Relaxed structures: CdF2

In CdF2, a fraction x of the Cd atoms was replaced by Sr. Every composition used one cell of 12 atoms with 4 of these sites, and the atoms and the lattice relaxed.

CdF2 (Fm-3m), relaxed in vdW-DF (SIESTA):
{"group": "Fm-3m", "cell": {"a": 5.579}, "sites": [["Cd", "4a", 0, 0, 0], ["F", "8c", 0.25, 0.25, 0.25]]}

SrCdF4 (P4/mmm), relaxed in PBEsol (VASP):
{"group": "P4/mmm", "cell": {"a": 3.941, "c": 5.602}, "sites": [["Cd", "1a", 0, 0, 0], ["F", "4i", 0, 0.5, 0.2369], ["Sr", "1d", 0.5, 0.5, 0.5]]}

SrCdF4 (P4/mmm), relaxed in r2SCAN (GPAW):
{"group": "P4/mmm", "cell": {"a": 3.943, "c": 5.615}, "sites": [["Cd", "1a", 0, 0, 0], ["F", "4i", 0, 0.5, 0.2355], ["Sr", "1d", 0.5, 0.5, 0.5]]}

SrCdF4 (P4/mmm), relaxed in vdW-DF (SIESTA):
{"group": "P4/mmm", "cell": {"a": 4.073, "c": 5.77}, "sites": [["Cd", "1a", 0, 0, 0], ["F", "4i", 0, 0.5, 0.2386], ["Sr", "1d", 0.5, 0.5, 0.5]]}

Sr3CdF8 (Pm-3m), relaxed in PBEsol (VASP):
{"group": "Pm-3m", "cell": {"a": 5.675}, "sites": [["Cd", "1a", 0, 0, 0], ["F", "8g", 0.2435, 0.2435, 0.2435], ["Sr", "3c", 0, 0.5, 0.5]]}

SrF2 (Fm-3m), relaxed in vdW-DF (SIESTA):
{"group": "Fm-3m", "cell": {"a": 5.95}, "sites": [["F", "8c", 0.25, 0.25, 0.25], ["Sr", "4a", 0, 0, 0]]}
